Relaxed structures: InGaAs2

Superlattices of InGaAs2 and InAlAs2 were built with (001) interfaces. Each has n planes of Ga and then n of Al, and n was varied. Indices refer to the conventional cell of the ordered crystal (Pmc21). Each stands free: its atoms and lattice relaxed, so the two kinds of layer share one in-plane lattice. The two pure crystals are given unstrained, in the same structure.

In2AlGaAs4 (Pm), 1 + 1 superlattice, relaxed in PBEsol:
{"group": "Pm", "cell": {"a": 6.815, "b": 4.137, "c": 7.177, "beta": 90.02}, "sites": [["Al", "1b", 0.5013, 0.5, 0.1631], ["As", "1a", 0.3913, 0, 0.3204], ["As", "1a", 0.8904, 0, 0.6792], ["As", "1b", 0.3631, 0.5, 0.8481], ["As", "1b", 0.8631, 0.5, 0.1519], ["Ga", "1b", 0.0021, 0.5, 0.8373], ["In", "1a", 0.0049, 0, 0.3289], ["In", "1a", 0.5038, 0, 0.671]]}

In2AlGaAs4 (Pm), 2 + 2 superlattice, relaxed in PBEsol:
{"group": "Pm", "cell": {"a": 7.177, "b": 4.137, "c": 13.63, "beta": 90.0}, "sites": [["Al", "1b", 0.1631, 0.5, 0.2495], ["Al", "1b", 0.8358, 0.5, 0.4995], ["As", "1a", 0.3202, 0, 0.8047], ["As", "1a", 0.321, 0, 0.3044], ["As", "1a", 0.6789, 0, 0.5546], ["As", "1a", 0.68, 0, 0.0545], ["As", "1b", 0.1512, 0.5, 0.5683], ["As", "1b", 0.1527, 0.5, 0.0686], ["As", "1b", 0.8478, 0.5, 0.8181], ["As", "1b", 0.8484, 0.5, 0.3189], ["Ga", "1b", 0.1625, 0.5, 0.7488], ["Ga", "1b", 0.8385, 0.5, 0.9988], ["In", "1a", 0.3287, 0, 0.4979], ["In", "1a", 0.3293, 0, 0.9978], ["In", "1a", 0.6704, 0, 0.7479], ["In", "1a", 0.6717, 0, 0.2478]]}

In2AlGaAs4 (Pm), 3 + 3 superlattice, relaxed in PBEsol:
{"group": "Pm", "cell": {"a": 7.164, "b": 4.142, "c": 20.443, "beta": 90.0}, "sites": [["Al", "1b", 0.1624, 0.5, 0.8337], ["Al", "1b", 0.1639, 0.5, 0.5005], ["Al", "1b", 0.8365, 0.5, 0.6671], ["As", "1a", 0.3193, 0, 0.1304], ["As", "1a", 0.3199, 0, 0.7971], ["As", "1a", 0.3202, 0, 0.4636], ["As", "1a", 0.6796, 0, 0.6302], ["As", "1a", 0.6803, 0, 0.2968], ["As", "1a", 0.6803, 0, 0.9637], ["As", "1b", 0.1518, 0.5, 0.6209], ["As", "1b", 0.1525, 0.5, 0.2879], ["As", "1b", 0.1532, 0.5, 0.9542], ["As", "1b", 0.8468, 0.5, 0.1211], ["As", "1b", 0.8474, 0.5, 0.7874], ["As", "1b", 0.8483, 0.5, 0.4544], ["Ga", "1b", 0.1613, 0.5, 0.1674], ["Ga", "1b", 0.8377, 0.5, 0.3341], ["Ga", "1b", 0.8388, 0.5, 0.0007], ["In", "1a", 0.3287, 0, 0.6682], ["In", "1a", 0.3293, 0, 0.0017], ["In", "1a", 0.3297, 0, 0.3347], ["In", "1a", 0.6702, 0, 0.1681], ["In", "1a", 0.671, 0, 0.5013], ["In", "1a", 0.6711, 0, 0.8349]]}

InAlAs2 (Pmc21), relaxed in PBEsol:
{"group": "Pmc2_1", "cell": {"a": 4.142, "b": 7.171, "c": 6.815}, "sites": [["Al", "2b", 0.5, 0.1634, 0.4984], ["As", "2a", 0, 0.3204, 0.6089], ["As", "2b", 0.5, 0.1519, 0.1371], ["In", "2a", 0, 0.3289, 0.9955]]}
